Relaxed structures: Rb2Ge2PAs

In Rb2Ge2PAs, every Ge atom was replaced by Zn, Cd or Pb. Each began in the structure of Rb2Ge2PAs, and the atoms and the lattice relaxed within its symmetry.

Rb2Ge2PAs (P3m1), relaxed in PBEsol (VASP):
{"group": "P3m1", "cell": {"a": 3.844, "c": 12.812}, "sites": [["As", "1a", 0, 0, 0.6827], ["Ge", "1c", "2/3", "1/3", 0.2701], ["Ge", "1c", "2/3", "1/3", 0.7772], ["P", "1b", "1/3", "2/3", 0.1834], ["Rb", "1a", 0, 0, 0.9917], ["Rb", "1b", "1/3", "2/3", 0.484]]}

Rb2Ge2PAs (P3m1), relaxed in SOGGA11 (VASP):
{"group": "P3m1", "cell": {"a": 3.866, "c": 13.621}, "sites": [["As", "1a", 0, 0, 0.6853], ["Ge", "1c", "2/3", "1/3", 0.2678], ["Ge", "1c", "2/3", "1/3", 0.7745], ["P", "1b", "1/3", "2/3", 0.1854], ["Rb", "1a", 0, 0, 0.9916], ["Rb", "1b", "1/3", "2/3", 0.4845]]}

Rb2Ge2PAs (P3m1), relaxed in r2SCAN (GPAW):
{"group": "P3m1", "cell": {"a": 3.866, "c": 12.98}, "sites": [["As", "1a", 0, 0, 0.6838], ["Ge", "1c", "2/3", "1/3", 0.2698], ["Ge", "1c", "2/3", "1/3", 0.7762], ["P", "1b", "1/3", "2/3", 0.1845], ["Rb", "1a", 0, 0, 0.9908], ["Rb", "1b", "1/3", "2/3", 0.4839]]}

Rb2Pb2PAs (P3m1), relaxed in r2SCAN (GPAW):
{"group": "P3m1", "cell": {"a": 4.265, "c": 13.121}, "sites": [["As", "1a", 0, 0, 0.6714], ["P", "1b", "1/3", "2/3", 0.1732], ["Pb", "1c", "2/3", "1/3", 0.27], ["Pb", "1c", "2/3", "1/3", 0.7752], ["Rb", "1a", 0, 0, 0.0031], ["Rb", "1b", "1/3", "2/3", 0.4961]]}

Rb2Cd2PAs (P3m1), held on the lattice of Rb2Ge2PAs, relaxed in PBEsol (VASP):
{"group": "P3m1", "cell": {"a": 3.847, "c": 12.799}, "sites": [["As", "1a", 0, 0, 0.6776], ["Cd", "1c", "2/3", "1/3", 0.257], ["Cd", "1c", "2/3", "1/3", 0.7718], ["P", "1b", "1/3", "2/3", 0.1908], ["Rb", "1a", 0, 0, 0.005], ["Rb", "1b", "1/3", "2/3", 0.4868]]}
